Relaxed structures: Si6CGe5

One point defect at a time was put into Si6CGe5: Si vacancy (site 2 of 6); Ge vacancy (site 5 of 5); C interstitial. The perfect cell has 24 atoms. Its lattice was held, and the atoms relaxed.

Si6CGe5 (Pm), relaxed in r2SCAN (our DFT code):
{"group": "Pm", "cell": {"a": 6.561, "b": 3.789, "c": 9.265, "beta": 90.06}, "sites": [["C", "1b", 0.1724, 0.5, 0.9137], ["Ge", "1a", 0.0089, 0, 0.2346], ["Ge", "1a", 0.3253, 0, 0.6013], ["Ge", "1a", 0.664, 0, 0.9162], ["Ge", "1b", 0.4896, 0.5, 0.2487], ["Ge", "1b", 0.8457, 0.5, 0.5825], ["Si", "1a", 0.0353, 0, 0.9792], ["Si", "1a", 0.3273, 0, 0.3459], ["Si", "1a", 0.6687, 0, 0.6629], ["Si", "1b", 0.1691, 0.5, 0.7047], ["Si", "1b", 0.4573, 0.5, 0.9886], ["Si", "1b", 0.8367, 0.5, 0.3216]]}

Si6CGe5 (Pm), relaxed in PBEsol (our DFT code):
{"group": "Pm", "cell": {"a": 6.539, "b": 3.782, "c": 9.256, "beta": 90.0}, "sites": [["C", "1b", 0.1705, 0.5, 0.9149], ["Ge", "1a", 0.0098, 0, 0.2323], ["Ge", "1a", 0.3239, 0, 0.6023], ["Ge", "1a", 0.6652, 0, 0.9175], ["Ge", "1b", 0.4891, 0.5, 0.2484], ["Ge", "1b", 0.8465, 0.5, 0.5814], ["Si", "1a", 0.0393, 0, 0.9769], ["Si", "1a", 0.3266, 0, 0.3472], ["Si", "1a", 0.6688, 0, 0.6635], ["Si", "1b", 0.1681, 0.5, 0.7068], ["Si", "1b", 0.455, 0.5, 0.9883], ["Si", "1b", 0.8373, 0.5, 0.3206]]}

Si6CGe5 (Pm), relaxed in rev-vdW-DF2 (CP2K):
{"group": "Pm", "cell": {"a": 6.631, "b": 3.831, "c": 9.359, "beta": 90.06}, "sites": [["C", "1b", 0.1732, 0.5, 0.9134], ["Ge", "1a", 0.0093, 0, 0.2336], ["Ge", "1a", 0.3249, 0, 0.6025], ["Ge", "1a", 0.6639, 0, 0.9164], ["Ge", "1b", 0.4885, 0.5, 0.2489], ["Ge", "1b", 0.8459, 0.5, 0.5825], ["Si", "1a", 0.0384, 0, 0.9778], ["Si", "1a", 0.3264, 0, 0.3468], ["Si", "1a", 0.6687, 0, 0.6629], ["Si", "1b", 0.1692, 0.5, 0.7063], ["Si", "1b", 0.455, 0.5, 0.9881], ["Si", "1b", 0.8367, 0.5, 0.3206]]}

A neutral Si vacancy (site 2 of 6) in Si6CGe5 (Pm), 24-atom cell, relaxed in r2SCAN (our DFT code):
23
Lattice="-6.5608 3.7891 -0.0033 6.5608 3.7891 0.0033 -0.0047 -3.7891 -9.2653" pbc="T T T"
Ge -3.423 1.895 -7.194
Ge -0.145 0.041 -7.079
Ge -0.145 3.748 -7.079
Ge 3.338 1.895 -6.927
Si 0.958 -1.895 -6.315
Si 1.05 1.895 -6.263
Si -2.267 0.088 -6.113
Si -2.267 3.701 -6.113
Ge -5.435 1.895 -3.901
Ge 1 1.895 -3.842
Ge -2.122 -0.004 -3.707
Ge -2.122 3.793 -3.707
Si 2.197 0.046 -3.023
Si 2.197 3.743 -3.023
Si -0.993 5.684 -2.769
Si -1.131 1.895 -2.722
C -0.649 5.684 -0.938
C -1.138 1.895 -0.806
Ge -4.388 3.801 -0.655
Ge 2.173 3.778 -0.652
Si 6.32 3.666 -0.194
Si -0.241 3.913 -0.198
Si -2.943 1.895 -0.063

A neutral Si vacancy (site 2 of 6) in Si6CGe5 (Pm), 24-atom cell, relaxed in PBEsol (our DFT code):
23
Lattice="-6.5392 3.7817 -0.0002 6.5392 3.7817 0.0002 -0.0003 -3.7817 -9.2556" pbc="T T T"
Ge -3.449 1.891 -7.332
Ge -0.162 0.04 -7.076
Ge -0.162 3.742 -7.076
Ge 3.349 1.891 -6.918
Si 0.957 -1.891 -6.304
Si 1.054 1.891 -6.275
Si -2.288 0.132 -6.115
Si -2.288 3.65 -6.115
Ge -5.387 1.891 -3.883
Ge 0.993 1.891 -3.851
Ge -2.115 0 -3.711
Ge -2.115 3.782 -3.711
Si 2.193 0.062 -2.979
Si 2.193 3.72 -2.979
Si -0.975 5.672 -2.769
Si -1.123 1.891 -2.705
C -0.632 5.672 -0.94
C -1.11 1.891 -0.793
Ge 2.191 3.721 -0.59
Ge -4.349 3.842 -0.59
Si 6.289 3.677 -0.21
Si -0.25 3.887 -0.211
Si -2.917 1.891 -0.061

A neutral Si vacancy (site 2 of 6) in Si6CGe5 (Pm), 24-atom cell, relaxed in rev-vdW-DF2 (CP2K):
23
Lattice="-6.6313 3.831 -0.0032 6.6313 3.831 0.0032 -0.0046 -3.831 -9.3589" pbc="T T T"
Ge -3.458 1.915 -7.339
Ge -0.152 0.04 -7.151
Ge -0.152 3.791 -7.151
Ge 3.395 1.915 -6.998
Si 0.981 -1.915 -6.382
Si 1.072 1.915 -6.344
Si -2.296 0.106 -6.171
Si -2.296 3.725 -6.171
Ge -5.489 1.915 -3.932
Ge 1.008 1.915 -3.888
Ge -2.151 -0.001 -3.737
Ge -2.151 3.832 -3.737
Si 2.217 0.053 -3.037
Si 2.217 3.777 -3.037
Si -1.005 5.746 -2.786
Si -1.143 1.915 -2.737
C -0.652 5.746 -0.95
C -1.161 1.915 -0.822
Ge 2.209 3.771 -0.63
Ge -4.422 3.891 -0.634
Si 6.371 3.701 -0.206
Si -0.26 3.96 -0.209
Si -2.966 1.915 -0.077

A neutral Ge vacancy (site 5 of 5) in Si6CGe5 (Pm), 24-atom cell, relaxed in r2SCAN (our DFT code):
23
Lattice="-6.5608 3.7891 -0.0033 6.5608 3.7891 0.0033 -0.0047 -3.7891 -9.2653" pbc="T T T"
Si -3.247 1.991 -6.961
Ge 0.029 3.702 -7.026
Ge -0.402 -0.089 -6.861
Ge 3.371 1.722 -6.919
Si 1.067 -1.916 -6.22
Si 1.053 1.745 -6.215
Si -2.046 3.68 -5.954
Ge -2.012 -0.086 -3.852
Ge -5.485 1.81 -3.802
Ge 1.069 1.82 -3.803
Ge -2.068 3.701 -3.592
Si 2.302 3.706 -3.175
Si -4.33 3.713 -3.058
Si -1.061 1.77 -2.691
Si -1.062 5.638 -2.693
Ge 2.246 3.71 -0.765
C -1.095 1.77 -0.743
Ge -4.309 3.711 -0.703
C -1.099 5.643 -0.739
Si -2.95 1.795 -0.064
Si -0.232 3.709 -0.065
Si 6.358 3.706 -0.128
Si -2.954 5.627 -0.044

A neutral Ge vacancy (site 5 of 5) in Si6CGe5 (Pm), 24-atom cell, relaxed in PBEsol (our DFT code):
23
Lattice="-6.5392 3.7817 -0.0002 6.5392 3.7817 0.0002 -0.0003 -3.7817 -9.2556" pbc="T T T"
Ge 0.014 3.697 -7.024
Si -3.175 1.849 -6.917
Ge 3.415 1.845 -6.88
Ge -0.516 -0.086 -6.82
Si 1.069 -1.903 -6.24
Si 1.051 1.735 -6.231
Si -2.073 3.674 -5.976
Ge -1.957 -0.085 -3.936
Ge -5.466 1.79 -3.812
Ge 1.066 1.836 -3.814
Ge -2.045 3.693 -3.607
Si -4.316 3.707 -3.062
Si 2.345 3.701 -3.147
Si -1.056 1.757 -2.675
Si -1.059 5.635 -2.676
C -1.088 1.768 -0.736
Ge -4.304 3.703 -0.705
Ge 2.227 3.703 -0.719
C -1.093 5.629 -0.733
Si -0.26 3.702 -0.06
Si 6.318 3.699 -0.14
Si -2.928 1.8 -0.047
Si -2.933 5.605 -0.027

A neutral Ge vacancy (site 5 of 5) in Si6CGe5 (Pm), 24-atom cell, relaxed in rev-vdW-DF2 (CP2K):
23
Lattice="-6.6313 3.831 -0.0032 6.6313 3.831 0.0032 -0.0046 -3.831 -9.3589" pbc="T T T"
Ge 0.015 3.741 -7.099
Si -3.238 1.925 -7.005
Ge -0.419 -0.09 -6.929
Ge 3.467 1.853 -6.945
Si 1.081 1.772 -6.291
Si -5.527 1.884 -6.305
Si -2.095 3.714 -6.035
Ge -2.037 -0.089 -3.956
Ge -5.552 1.822 -3.839
Ge 1.069 1.851 -3.84
Ge -2.091 3.737 -3.636
Si 2.337 3.748 -3.181
Si -4.382 3.756 -3.098
Si -1.09 1.776 -2.711
Si -1.093 5.707 -2.712
C -1.122 1.774 -0.762
C -1.127 5.714 -0.755
Ge -4.357 3.75 -0.719
Ge 2.276 3.753 -0.737
Si 6.405 3.745 -0.139
Si -0.25 3.753 -0.078
Si -2.964 1.824 -0.048
Si -2.974 5.68 -0.025

A neutral C interstitial in Si6CGe5 (Pm), 24-atom cell, relaxed in r2SCAN (our DFT code):
25
Lattice="-6.5608 3.7891 -0.0033 6.5608 3.7891 0.0033 -0.0047 -3.7891 -9.2653" pbc="T T T"
Si -3.077 1.75 -9.083
Ge -0.026 -0.063 -7.074
Ge -0.061 3.777 -7.099
Ge 3.361 1.877 -6.931
Ge -3.213 1.907 -6.764
Si 1.075 1.87 -6.309
Si -5.466 1.849 -6.232
Si -2.114 -0.021 -6.044
Si -2.103 3.818 -5.969
Ge -5.177 1.911 -3.898
Ge 1.075 1.894 -3.877
Ge -1.998 0.011 -3.698
Ge -1.939 3.947 -3.594
Si 2.324 3.709 -3.075
Si -4.21 3.885 -3.058
Si -0.679 5.829 -2.865
Si -1.055 1.94 -2.732
C -0.73 6.21 -1.051
C -1.149 1.874 -0.78
Ge 2.214 3.66 -0.724
Ge -4.394 3.774 -0.707
C -1.316 5.128 -0.386
Si -0.259 0.243 -0.216
Si -0.316 3.52 -0.175
Si -3.053 1.828 -0.083

A neutral C interstitial in Si6CGe5 (Pm), 24-atom cell, relaxed in PBEsol (our DFT code):
25
Lattice="-6.5392 3.7817 -0.0002 6.5392 3.7817 0.0002 -0.0003 -3.7817 -9.2556" pbc="T T T"
Si -3.059 1.744 -9.066
Ge -0.031 -0.064 -7.09
Ge -0.071 3.768 -7.093
Ge 3.352 1.874 -6.934
Ge -3.199 1.919 -6.744
Si 1.067 1.862 -6.315
Si -5.456 1.846 -6.229
Si -2.108 -0.018 -6.037
Si -2.096 3.824 -5.933
Ge -5.099 1.905 -3.902
Ge 1.047 1.883 -3.889
Ge -1.97 -0.011 -3.693
Ge -1.913 3.968 -3.564
Si 2.328 3.674 -3.078
Si -4.188 3.898 -3.041
Si -0.616 5.823 -2.849
Si -1.07 1.936 -2.724
C -0.721 6.203 -1.041
C -1.164 1.869 -0.782
Ge 2.195 3.638 -0.726
Ge -4.399 3.766 -0.688
C -1.315 5.112 -0.394
Si -0.277 0.251 -0.211
Si -0.324 3.508 -0.197
Si -3.048 1.817 -0.091

A neutral C interstitial in Si6CGe5 (Pm), 24-atom cell, relaxed in rev-vdW-DF2 (CP2K):
25
Lattice="-6.6313 3.831 -0.0032 6.6313 3.831 0.0032 -0.0046 -3.831 -9.3589" pbc="T T T"
Si -3.099 1.766 -9.172
Ge -0.031 -0.067 -7.159
Ge -0.071 3.813 -7.174
Ge 3.404 1.896 -7.002
Ge -3.247 1.93 -6.825
Si 1.087 1.886 -6.388
Si -5.531 1.867 -6.304
Si -2.134 -0.021 -6.1
Si -2.124 3.862 -6.012
Ge -5.21 1.935 -3.94
Ge 1.077 1.915 -3.924
Ge -2.011 0.001 -3.727
Ge -1.952 4.006 -3.61
Si 2.354 3.74 -3.112
Si -4.251 3.942 -3.087
Si -0.659 5.899 -2.878
Si -1.077 1.963 -2.751
C -0.739 6.279 -1.055
C -1.169 1.895 -0.792
Ge 2.236 3.695 -0.736
Ge -4.449 3.818 -0.71
C -1.333 5.188 -0.391
Si -0.283 0.247 -0.223
Si -0.339 3.56 -0.192
Si -3.079 1.845 -0.092
